Relaxed structures: Sr3In2P4

Films of Sr3In2P4 with (001) faces were cut to different thicknesses. Each has the bulk's composition, and bare surfaces. The in-plane lattice was held at the bulk's, and all atoms relaxed.

Sr3In2P4 (Pnnm), relaxed in r2SCAN+D4:
{"group": "Pnnm", "cell": {"a": 6.866, "b": 16.314, "c": 4.298}, "sites": [["In", "4g", 0.1335, 0.4147, 0], ["P", "4g", 0.2384, 0.5674, 0], ["P", "4g", 0.2465, 0.834, 0], ["Sr", "2a", 0, 0, 0], ["Sr", "4g", 0.2114, 0.6984, 0.5]]}

The (001) surface of Sr3In2P4 (Pnnm), 4.3 Å film, relaxed in HSE06:
18
Lattice="6.9398 0 0 0 16.3012 0 0 0 15.14" pbc="T T F"
P 5.349 6.942 6.432
P 1.591 9.359 6.432
P 5.373 2.616 6.557
P 1.567 13.685 6.557
Sr 0 0 6.727
Sr 2.402 3.36 6.703
Sr 4.538 12.941 6.703
In 0.895 6.966 6.827
In 6.045 9.335 6.827
In 4.365 1.185 8.313
In 2.575 15.116 8.313
Sr 5.872 4.79 8.437
Sr 3.47 8.151 8.413
Sr 1.068 11.511 8.437
P 1.903 5.534 8.583
P 5.037 10.767 8.583
P 1.879 1.208 8.708
P 5.061 15.093 8.708

The (001) surface of Sr3In2P4 (Pnnm), 4.3 Å film, relaxed in PBEsol:
18
Lattice="6.7786 0 0 0 16.1791 0 0 0 15.14" pbc="T T F"
P 5.258 2.646 6.486
P 5.17 6.907 6.493
P 1.609 9.273 6.493
P 1.52 13.533 6.486
Sr 0 0 6.606
Sr 2.244 3.342 6.686
Sr 4.535 12.837 6.686
In 0.878 6.891 6.901
In 5.9 9.288 6.901
In 4.267 1.198 8.239
In 2.511 14.981 8.239
Sr 5.633 4.748 8.454
Sr 3.389 8.09 8.534
Sr 1.145 11.431 8.454
P 1.781 1.183 8.647
P 4.998 14.996 8.647
P 1.869 5.444 8.655
P 4.909 10.735 8.655

The (001) surface of Sr3In2P4 (Pnnm), 4.3 Å film, relaxed in r2SCAN:
18
Lattice="6.9226 0 0 0 16.3463 0 0 0 15.14" pbc="T T F"
P 5.357 2.645 6.511
P 5.323 6.971 6.487
P 1.6 9.375 6.487
P 1.565 13.701 6.511
Sr 0 0 6.653
Sr 2.357 3.392 6.68
Sr 4.566 12.954 6.68
In 0.889 6.981 6.887
In 6.034 9.366 6.887
In 4.35 1.193 8.253
In 2.572 15.154 8.253
Sr 5.818 4.781 8.46
Sr 3.461 8.173 8.487
Sr 1.104 11.566 8.46
P 1.896 5.528 8.629
P 5.026 10.818 8.629
P 1.861 1.202 8.653
P 5.061 15.144 8.653

The (001) surface of Sr3In2P4 (Pnnm), 4.3 Å film, relaxed in r2SCAN+D4:
18
Lattice="6.866 0 0 0 16.3141 0 0 0 15.14" pbc="T T F"
P 5.312 2.649 6.502
P 5.263 6.966 6.481
P 1.603 9.348 6.481
P 1.554 13.665 6.502
Sr 0 0 6.628
Sr 2.29 3.375 6.677
Sr 4.576 12.939 6.677
In 0.883 6.959 6.885
In 5.983 9.355 6.885
In 4.316 1.198 8.255
In 2.55 15.116 8.255
Sr 5.723 4.782 8.463
Sr 3.433 8.157 8.512
Sr 1.143 11.532 8.463
P 1.879 5.508 8.638
P 4.987 10.806 8.638
P 1.83 1.191 8.659
P 5.036 15.123 8.659

The (001) surface of Sr3In2P4 (Pnnm), 6.4 Å film, relaxed in HSE06:
27
Lattice="6.9398 0 0 0 16.3012 0 0 0 17.2801" pbc="T T F"
P 5.294 7.015 6.394
P 1.646 9.286 6.394
P 5.251 2.538 6.471
P 1.689 13.763 6.471
Sr 0 0 6.581
Sr 2.407 3.233 6.554
Sr 4.533 13.068 6.554
In 0.816 6.946 6.819
In 6.123 9.355 6.819
P 1.831 1.216 8.64
In 4.506 1.361 8.64
Sr 5.662 4.676 8.64
P 1.881 5.431 8.64
Sr 3.47 8.151 8.64
P 5.058 10.871 8.64
Sr 1.278 11.625 8.64
In 2.433 14.94 8.64
P 5.109 15.085 8.64
In 0.816 6.946 10.461
In 6.123 9.355 10.461
Sr 0 0 10.699
Sr 2.407 3.233 10.726
Sr 4.533 13.068 10.726
P 5.251 2.538 10.809
P 1.689 13.763 10.809
P 5.294 7.015 10.886
P 1.646 9.286 10.886

The (001) surface of Sr3In2P4 (Pnnm), 6.4 Å film, relaxed in PBEsol:
27
Lattice="6.7786 0 0 0 16.1791 0 0 0 17.2801" pbc="T T F"
P 5.123 6.947 6.381
P 1.655 9.232 6.381
P 5.159 2.565 6.473
P 1.62 13.614 6.473
Sr 0 0 6.568
Sr 2.289 3.237 6.572
Sr 4.49 12.942 6.572
In 0.819 6.881 6.787
In 5.96 9.298 6.787
P 1.763 1.202 8.64
In 4.426 1.385 8.64
Sr 5.496 4.699 8.64
P 1.869 5.392 8.64
Sr 3.389 8.09 8.64
P 4.909 10.787 8.64
Sr 1.283 11.48 8.64
In 2.352 14.794 8.64
P 5.016 14.978 8.64
In 0.819 6.881 10.493
In 5.96 9.298 10.493
Sr 0 0 10.712
Sr 2.289 3.237 10.708
Sr 4.49 12.942 10.708
P 5.159 2.565 10.807
P 1.62 13.614 10.807
P 5.123 6.947 10.899
P 1.655 9.232 10.899

The (001) surface of Sr3In2P4 (Pnnm), 6.4 Å film, relaxed in r2SCAN:
27
Lattice="6.9226 0 0 0 16.3463 0 0 0 17.2801" pbc="T T F"
P 5.267 7.032 6.385
P 1.655 9.314 6.385
P 5.242 2.563 6.469
P 1.68 13.783 6.469
Sr 0 0 6.573
Sr 2.37 3.258 6.55
Sr 4.553 13.089 6.55
In 0.818 6.964 6.796
In 6.105 9.382 6.796
P 1.828 1.212 8.64
In 4.501 1.38 8.64
Sr 5.63 4.712 8.64
P 1.872 5.455 8.64
Sr 3.461 8.173 8.64
P 5.051 10.891 8.64
Sr 1.293 11.634 8.64
In 2.422 14.966 8.64
P 5.095 15.135 8.64
In 0.818 6.964 10.484
In 6.105 9.382 10.484
Sr 0 0 10.707
Sr 2.37 3.258 10.73
Sr 4.553 13.089 10.73
P 5.242 2.563 10.812
P 1.68 13.783 10.812
P 5.267 7.032 10.895
P 1.655 9.314 10.895

The (001) surface of Sr3In2P4 (Pnnm), 6.4 Å film, relaxed in r2SCAN+D4:
27
Lattice="6.866 0 0 0 16.3141 0 0 0 17.2801" pbc="T T F"
P 5.212 7.019 6.38
P 1.654 9.296 6.38
P 5.207 2.572 6.467
Sr 2.32 3.251 6.548
Sr 4.546 13.063 6.548
P 1.659 13.742 6.467
Sr 0 0 6.56
In 0.817 6.947 6.788
In 6.049 9.367 6.788
P 1.806 1.204 8.64
In 4.472 1.387 8.64
Sr 5.56 4.72 8.64
P 1.862 5.443 8.64
Sr 3.433 8.157 8.64
P 5.004 10.871 8.64
Sr 1.306 11.594 8.64
In 2.394 14.927 8.64
P 5.06 15.111 8.64
In 0.817 6.947 10.492
In 6.049 9.367 10.492
Sr 0 0 10.72
Sr 2.32 3.251 10.732
Sr 4.546 13.063 10.732
P 5.207 2.572 10.813
P 1.659 13.742 10.813
P 5.212 7.019 10.9
P 1.654 9.296 10.9

The (001) surface of Sr3In2P4 (Pnnm), 8.6 Å film, relaxed in HSE06:
36
Lattice="6.9398 0 0 0 16.3012 0 0 0 19.4201" pbc="T T F"
P 5.306 7.025 6.303
P 1.633 9.276 6.303
P 5.237 2.551 6.551
Sr 2.323 3.243 6.64
Sr 4.617 13.058 6.64
P 1.703 13.75 6.551
Sr 0 0 6.662
In 0.822 6.94 6.767
In 6.118 9.361 6.767
Sr 5.584 4.848 8.493
Sr 3.47 8.151 8.496
Sr 1.356 11.453 8.493
In 4.44 1.353 8.634
P 1.814 5.459 8.577
P 5.126 10.842 8.577
In 2.5 14.949 8.634
P 1.828 1.165 8.695
P 5.112 15.136 8.695
P 5.297 6.986 10.725
P 1.642 9.315 10.725
P 5.284 2.691 10.843
In 0.97 6.798 10.786
In 5.97 9.503 10.786
P 1.656 13.61 10.843
Sr 0 0 10.924
Sr 2.114 3.303 10.927
Sr 4.826 12.998 10.927
In 4.291 1.21 12.653
In 2.648 15.091 12.653
Sr 5.793 4.908 12.78
Sr 3.47 8.151 12.758
Sr 1.147 11.394 12.78
P 1.767 5.6 12.869
P 5.173 10.701 12.869
P 1.837 1.125 13.117
P 5.103 15.176 13.117

The (001) surface of Sr3In2P4 (Pnnm), 8.6 Å film, relaxed in PBEsol:
36
Lattice="6.7786 0 0 0 16.1791 0 0 0 19.4201" pbc="T T F"
P 5.138 6.966 6.337
P 1.641 9.213 6.337
P 5.147 2.583 6.528
P 1.632 13.596 6.528
Sr 0 0 6.607
Sr 2.207 3.245 6.645
Sr 4.572 12.934 6.645
In 0.817 6.874 6.793
In 5.961 9.305 6.793
Sr 5.42 4.827 8.526
Sr 3.389 8.09 8.549
Sr 1.359 11.352 8.526
In 4.356 1.363 8.599
P 1.805 5.405 8.623
P 4.973 10.774 8.623
In 2.422 14.816 8.599
P 1.755 1.156 8.661
P 5.023 15.023 8.661
P 5.195 2.685 10.797
In 0.967 6.726 10.821
P 5.145 6.933 10.759
P 1.634 9.246 10.759
In 5.812 9.453 10.821
P 1.584 13.495 10.797
Sr 0 0 10.871
Sr 2.031 3.262 10.894
Sr 4.748 12.917 10.894
In 4.206 1.216 12.627
In 2.572 14.963 12.627
Sr 5.596 4.845 12.775
Sr 3.389 8.09 12.813
Sr 1.182 11.334 12.775
P 1.758 5.507 12.892
P 5.021 10.672 12.892
P 1.749 1.123 13.083
P 5.03 15.056 13.083

The (001) surface of Sr3In2P4 (Pnnm), 8.6 Å film, relaxed in r2SCAN:
36
Lattice="6.9226 0 0 0 16.3463 0 0 0 19.4201" pbc="T T F"
P 5.28 7.047 6.315
P 1.642 9.299 6.315
P 5.232 2.582 6.531
P 1.691 13.765 6.531
Sr 0 0 6.621
Sr 2.287 3.275 6.623
Sr 4.635 13.072 6.623
In 0.82 6.958 6.772
In 6.102 9.389 6.772
Sr 5.551 4.87 8.506
Sr 3.461 8.173 8.523
Sr 1.372 11.477 8.506
In 4.432 1.363 8.602
P 1.81 5.477 8.595
P 5.112 10.87 8.595
In 2.49 14.983 8.602
P 1.821 1.163 8.667
P 5.102 15.183 8.667
P 5.272 2.697 10.825
In 0.971 6.81 10.818
P 5.282 7.01 10.754
P 1.64 9.336 10.754
In 5.952 9.536 10.818
P 1.651 13.65 10.825
Sr 0 0 10.897
Sr 2.09 3.304 10.914
Sr 4.833 13.043 10.914
In 4.282 1.216 12.648
In 2.641 15.131 12.648
Sr 5.749 4.899 12.797
Sr 3.461 8.173 12.799
Sr 1.174 11.448 12.797
P 1.771 5.592 12.889
P 5.152 10.755 12.889
P 1.819 1.126 13.105
P 5.104 15.221 13.105

The (001) surface of Sr3In2P4 (Pnnm), 8.6 Å film, relaxed in r2SCAN+D4:
36
Lattice="6.866 0 0 0 16.3141 0 0 0 19.4201" pbc="T T F"
P 5.224 7.035 6.321
P 1.642 9.279 6.321
P 5.198 2.592 6.524
P 1.668 13.722 6.524
Sr 0 0 6.597
Sr 2.238 3.272 6.618
Sr 4.629 13.042 6.618
In 0.818 6.94 6.779
In 6.048 9.374 6.779
Sr 5.482 4.867 8.514
Sr 3.433 8.157 8.54
Sr 1.384 11.447 8.514
In 4.402 1.368 8.592
P 1.803 5.46 8.605
P 5.063 10.854 8.605
In 2.464 14.946 8.592
P 1.798 1.158 8.657
P 5.068 15.157 8.657
P 5.236 2.697 10.815
In 0.969 6.789 10.828
P 5.231 7 10.763
P 1.635 9.315 10.763
In 5.897 9.525 10.828
P 1.63 13.617 10.815
Sr 0 0 10.88
Sr 2.049 3.29 10.906
Sr 4.817 13.024 10.906
In 4.251 1.217 12.641
In 2.615 15.097 12.641
Sr 5.671 4.885 12.802
Sr 3.433 8.157 12.824
Sr 1.195 11.429 12.802
P 1.765 5.565 12.897
P 5.101 10.749 12.897
P 1.791 1.122 13.099
P 5.075 15.192 13.099
